MgSiAs2O8 (Amm2)

This crystal was modelled from MgSiP2O8 (Pm; itself made from BiPO4 by substitution) by replacing P by As.

We optimised the atoms and lattice with plane-wave r2SCAN in VASP, keeping the symmetry. We then ran the hybrid HSE06@PBE (GPAW) on the result. For comparison we relaxed it with PBEsol (Quantum ESPRESSO).

Computing times, on virtual CPUs of a shared Intel Xeon server
Method | k-points | One run
r2SCAN (VASP) | 4×5×5 | not given
r2SCAN (GPAW) | 4×5×5 | 3.1 min on 6 CPUs
PBEsol (Quantum ESPRESSO) | 4×5×5 | not given
TPSS (VASP) | 4×5×5 | not given
HSE06@PBE (GPAW) | 3×3×3 | 3.3 min on 2 CPUs
One run is the wall time to compute the 12-atom cell from scratch, at fixed geometry with those k-points, plus any analysis of its bands, orbitals and charges, which differs between methods.

Property | r2SCAN | HSE06@PBE | PBEsol
Band gap (eV) | 2.89 | 4.15 | 2.21
Formation energy (eV/atom) | −1.843 | n/a | −1.706
Volume per atom (Å³) | 11.18 | n/a | 11.27
Harmonic-mean electron mass (m_e) | 0.413 | n/a | n/a

In r2SCAN the gap is indirect; the valence edge is mainly O p; the conduction edge is mainly O s, As s and Si s.

At 0 K, the machine-learned potential MACE-MPA-0+D3(BJ) finds no imaginary vibration in a supercell of 48 atoms.

The crystal is orthorhombic (Amm2). Its primitive cell in extended XYZ format, in Å:
12
Lattice="0 5.7982 0 -0.0685 0 -4.8269 -4.7991 0 -0.5216" pbc="T T T"
O -4.01 1.383 -4.406
O -1.264 2.899 -3.434
O -0.784 4.039 -0.862
O -0.784 1.759 -0.862
O -4.01 4.415 -4.406
O -3.557 0 -1.981
O -1.638 0 -3.727
O -3.3 2.899 -1.581
Mg -0.299 0 -0.328
Si -4.655 2.899 -5.115
As -3.268 0 -3.591
As -1.637 2.899 -1.799

Mg has 6 O at 1.90 to 2.21 Å; Si has 6 O at 1.79 to 1.87 Å; As has 4 O at 1.64 to 1.77 Å.